Relaxed structures: ZrTiTe4

Biaxial strain was applied to ZrTiTe4 in the (100) plane. Positive strain is tensile. The atoms and the rest of the lattice relaxed, so that the only stress is the imposed one.

ZrTiTe4 (P2/m), relaxed in LDA (GPAW):
{"group": "P2/m", "cell": {"a": 6.363, "b": 3.739, "c": 6.521, "beta": 90.23}, "sites": [["Te", "2m", 0.2701, 0, 0.3442], ["Te", "2n", 0.2803, 0.5, 0.8232], ["Ti", "1f", 0, 0.5, 0.5], ["Zr", "1a", 0, 0, 0]]}

ZrTiTe4 (P2/m), -2.4% biaxial strain in the (100) plane, relaxed in r2SCAN+D3(BJ) (VASP):
{"group": "P2/m", "cell": {"a": 6.576, "b": 3.794, "c": 6.711, "beta": 90.02}, "sites": [["Te", "2m", 0.3436, 0, 0.2593], ["Te", "2n", 0.1766, 0.5, 0.731], ["Ti", "1e", 0.5, 0.5, 0], ["Zr", "1a", 0, 0, 0]]}

ZrTiTe4 (P2/m), -2.4% biaxial strain in the (100) plane, relaxed in rev-vdW-DF2 (VASP):
{"group": "P2/m", "cell": {"a": 6.527, "b": 3.751, "c": 6.675, "beta": 90.14}, "sites": [["Te", "2m", 0.3435, 0, 0.2654], ["Te", "2n", 0.1761, 0.5, 0.7244], ["Ti", "1e", 0.5, 0.5, 0], ["Zr", "1a", 0, 0, 0]]}

ZrTiTe4 (P2/m), -1.2% biaxial strain in the (100) plane, relaxed in r2SCAN+D3(BJ) (VASP):
{"group": "P2/m", "cell": {"a": 6.644, "b": 3.84, "c": 6.657, "beta": 90.01}, "sites": [["Te", "2m", 0.2586, 0, 0.6564], ["Te", "2n", 0.2682, 0.5, 0.1768], ["Ti", "1f", 0, 0.5, 0.5], ["Zr", "1a", 0, 0, 0]]}

ZrTiTe4 (P2/m), -1.2% biaxial strain in the (100) plane, relaxed in rev-vdW-DF2 (VASP):
{"group": "P2/m", "cell": {"a": 6.607, "b": 3.798, "c": 6.616, "beta": 90.13}, "sites": [["Te", "2m", 0.3436, 0, 0.2646], ["Te", "2n", 0.1763, 0.5, 0.7253], ["Ti", "1e", 0.5, 0.5, 0], ["Zr", "1a", 0, 0, 0]]}

ZrTiTe4 (P2/m), +1.2% biaxial strain in the (100) plane, relaxed in r2SCAN+D3(BJ) (VASP):
{"group": "P2/m", "cell": {"a": 6.555, "b": 3.934, "c": 6.818, "beta": 90.02}, "sites": [["Te", "2m", 0.2561, 0, 0.3439], ["Te", "2n", 0.2655, 0.5, 0.823], ["Ti", "1f", 0, 0.5, 0.5], ["Zr", "1a", 0, 0, 0]]}

ZrTiTe4 (P2/m), +1.2% biaxial strain in the (100) plane, relaxed in rev-vdW-DF2 (VASP):
{"group": "P2/m", "cell": {"a": 6.518, "b": 3.89, "c": 6.768, "beta": 90.09}, "sites": [["Te", "2m", 0.2622, 0, 0.3438], ["Te", "2n", 0.272, 0.5, 0.8232], ["Ti", "1f", 0, 0.5, 0.5], ["Zr", "1a", 0, 0, 0]]}

ZrTiTe4 (P2/m), +2.4% biaxial strain in the (100) plane, relaxed in r2SCAN+D3(BJ) (VASP):
{"group": "P2/m", "cell": {"a": 6.507, "b": 3.98, "c": 6.899, "beta": 90.02}, "sites": [["Te", "2m", 0.2549, 0, 0.344], ["Te", "2n", 0.2643, 0.5, 0.8229], ["Ti", "1f", 0, 0.5, 0.5], ["Zr", "1a", 0, 0, 0]]}

ZrTiTe4 (P2/m), +2.4% biaxial strain in the (100) plane, relaxed in rev-vdW-DF2 (VASP):
{"group": "P2/m", "cell": {"a": 6.476, "b": 3.936, "c": 6.848, "beta": 90.11}, "sites": [["Te", "2m", 0.2608, 0, 0.3439], ["Te", "2n", 0.2704, 0.5, 0.8231], ["Ti", "1f", 0, 0.5, 0.5], ["Zr", "1a", 0, 0, 0]]}

ZrTiTe4 (P2/m), +2.4% biaxial strain in the (100) plane, relaxed in LDA (GPAW):
{"group": "P2/m", "cell": {"a": 6.278, "b": 3.829, "c": 6.677, "beta": 90.18}, "sites": [["Te", "2m", 0.2674, 0, 0.3444], ["Te", "2n", 0.2772, 0.5, 0.8226], ["Ti", "1f", 0, 0.5, 0.5], ["Zr", "1a", 0, 0, 0]]}

ZrTiTe4 (P2/m), +2.4% biaxial strain in the (100) plane, other dimensions held, relaxed in r2SCAN+D3(BJ) (VASP):
{"group": "P2/m", "cell": {"a": 6.597, "b": 3.98, "c": 6.899, "beta": 90.0}, "sites": [["Te", "2m", 0.2522, 0, 0.3439], ["Te", "2n", 0.2614, 0.5, 0.8229], ["Ti", "1f", 0, 0.5, 0.5], ["Zr", "1a", 0, 0, 0]]}

ZrTiTe4 (P2/m), +2.4% biaxial strain in the (100) plane, other dimensions held, relaxed in rev-vdW-DF2 (VASP):
{"group": "P2/m", "cell": {"a": 6.564, "b": 3.936, "c": 6.848, "beta": 90.12}, "sites": [["Te", "2m", 0.2581, 0, 0.3439], ["Te", "2n", 0.2676, 0.5, 0.8232], ["Ti", "1f", 0, 0.5, 0.5], ["Zr", "1a", 0, 0, 0]]}
